Orthorhombic Hf2TaNb2N5 from first principles

This crystal was modelled from Zr2TaNb2N5 (Imm2; itself made from NbN by substitution) by replacing Zr by Hf.

VASP relaxed the cell in r2SCAN, with PBE PAW potentials (N, Nb_sv, Hf_pv, Ta_pv), a 520 eV cutoff, Gaussian smearing of 0.1 eV. A copy was also relaxed with PBE (VASP) and the machine-learned potential SevenNet-0.

Computing times, on virtual CPUs of a shared server
Method | k-points | One run
r2SCAN (VASP) | 10×10×10 | 4.2 min on 8 CPUs
PBE (VASP) | 10×10×10 | 2.6 min on 6 CPUs
SCAN (VASP) | 10×10×10 | 8.1 min on 6 CPUs
SevenNet-0 | n/a | under 1 s on 1 CPU
One run is the wall time to compute the 10-atom cell from scratch, at fixed geometry with those k-points, plus any analysis of its bands, orbitals and charges, which differs between methods.

A machine-learned potential finds that this structure, once disturbed, distorts and gains at least 11 meV per atom. The density of states is a broadened average over interpolated bands, and can be 20% or more from the value at the Fermi level itself.

Property | Method and value
Formation energy (eV/atom) | r2SCAN gives −1.489, PBE gives −1.297, SevenNet-0 gives −1.297
Volume per atom (Å³) | r2SCAN gives 11.05, PBE gives 11.16, SevenNet-0 gives 11.35
Density of states within 0.4 eV of E_F (states/eV per atom) | r2SCAN gives 0.35, PBE gives 0.38

It has no band gap in r2SCAN.

At 0 K, SevenNet-0 finds it unstable, with imaginary vibration at the zone centre (down to 122i cm⁻¹).

The crystal is orthorhombic (Imm2). Its primitive cell in extended XYZ format, in Å:
10
Lattice="3.1266 0 0 0 0 -4.408 -1.5633 8.0177 2.204" pbc="T T T"
N 1.563 7.9 -2.204
N 1.563 1.619 -2.204
N 0 3.261 0
N 1.563 4.734 -2.204
N 0 6.529 0
Hf 0 0.049 -2.204
Hf 0 3.188 -2.204
Nb 1.563 1.586 0
Nb 1.563 4.944 0
Ta 0 6.28 -2.204